Rh5Ni (Cmmm)

This crystal was built from Rh5Pt (Cmmm) by replacing Pt by Ni.

Method
Structure relaxed by r2SCAN in a DFT program. Relaxed separately: the hybrid HSEsol, PBEsol and the machine-learned potential SevenNet-0.

Computing times, on virtual CPUs of a shared AMD EPYC server
Method | k-points | One run
r2SCAN | 11×11×11 | 93 s on 1 CPU
PBEsol | 11×11×11 | 59 s on 1 CPU
r2SCAN+rVV10 | 11×11×11 | 55 s on 1 CPU
HSEsol | 9×9×9 | 44 s on 8 CPUs
SevenNet-0 | n/a | under 1 s on 1 CPU
PBEsol+DMFT (w2dynamics) | 10×10×10 | not given
One run is the wall time to compute the 6-atom cell from scratch, at fixed geometry with those k-points, plus any analysis of its bands, orbitals and charges, which differs between methods. DMFT's k-points and times are for primitive cells, which can have fewer atoms, and one run covers its bands and all the iterations of its loop.

The properties listed below are for a state with no moment on Ni. HSEsol tends to make a metal's bands too wide and its moments too large, so a GGA is often nearer to measurement. HSEsol is HSE06's screened hybrid on PBEsol in place of PBE. The density of states is a broadened average over interpolated bands, and can be 20% or more from the value at the Fermi level itself.

Structure
The crystal is orthorhombic (Cmmm). Its primitive cell in POSCAR format:
Rh5Ni
1.0
1.8816 -5.6413 0
1.8816 5.6413 0
0 0 3.747
Rh Ni
5 1
Direct
0 0 0
0.6637 0.3363 0
0.3363 0.6637 0
0.8326 0.1674 0.5
0.1674 0.8326 0.5
0.5 0.5 0.5

Properties
Property | r2SCAN | HSEsol | PBEsol | SevenNet-0
Formation energy (eV/atom) | 0.049 | n/a | 0.041 | 0.020
Volume per atom (Å³) | 13.26 | 12.76 | 13.06 | 13.77
Bulk modulus (GPa) | 270 | n/a | 282 | 266
Density of states at E_F (states/eV per atom) | 1.65 | 1.10 | 1.68 | n/a
Shear modulus (GPa) | 136 | n/a | 147 | 75
Debye temperature from elasticity (K) | 473 | n/a | 489 | 358
Highest phonon at Γ (cm⁻¹) | n/a | n/a | 245 | 216

It has no band gap in r2SCAN, and the states at the Fermi level are mainly Rh d. It has none in HSEsol either. Dynamical mean-field theory (PBEsol+DMFT in w2dynamics; U = 8.5 eV and J = 0.93 eV on Ni d; U = 4.5 eV and J = 0.67 eV on Rh d) describes the paramagnet at 600 K. Such results depend on U and J. The paramagnet is a Fermi liquid. It has a mass enhancement of 1.4 and no large unscreened d moment.

Stability
At 0 K, PBEsol finds no imaginary vibration at the zone centre. In r2SCAN it is unstable against its elements.